Relaxed structures: TaSi2CGe2

Hydrostatic pressure was applied to TaSi2CGe2. The atoms and the lattice relaxed at each pressure.

TaSi2CGe2 (P3m1), at 3 GPa, relaxed in PBEsol (VASP) (doubtful: the cells may differ in a second way, such as a distortion that only some of them made, so their differences needn't come from the stated change):
{"group": "P3m1", "cell": {"a": 2.984, "c": 11.633}, "sites": [["C", "1a", 0, 0, 0.2501], ["Ge", "1b", "1/3", "2/3", 0.5101], ["Ge", "1c", "2/3", "1/3", 0.9137], ["Si", "1a", 0, 0, 0.0853], ["Si", "1b", "1/3", "2/3", 0.3034], ["Ta", "1c", "2/3", "1/3", 0.6874]]}

TaSi2CGe2 (P3m1), at 6 GPa, relaxed in PBEsol (VASP) (doubtful: the cells may differ in a second way, such as a distortion that only some of them made, so their differences needn't come from the stated change):
{"group": "P3m1", "cell": {"a": 2.963, "c": 11.573}, "sites": [["C", "1a", 0, 0, 0.2498], ["Ge", "1b", "1/3", "2/3", 0.51], ["Ge", "1c", "2/3", "1/3", 0.9136], ["Si", "1a", 0, 0, 0.085], ["Si", "1b", "1/3", "2/3", 0.3037], ["Ta", "1c", "2/3", "1/3", 0.6879]]}

TaSi2CGe2 (P3m1), at 12 GPa, relaxed in PBEsol (VASP) (doubtful: the cells may differ in a second way, such as a distortion that only some of them made, so their differences needn't come from the stated change):
{"group": "P3m1", "cell": {"a": 2.924, "c": 11.464}, "sites": [["C", "1a", 0, 0, 0.249], ["Ge", "1b", "1/3", "2/3", 0.5098], ["Ge", "1c", "2/3", "1/3", 0.9136], ["Si", "1a", 0, 0, 0.0846], ["Si", "1b", "1/3", "2/3", 0.3041], ["Ta", "1c", "2/3", "1/3", 0.6888]]}
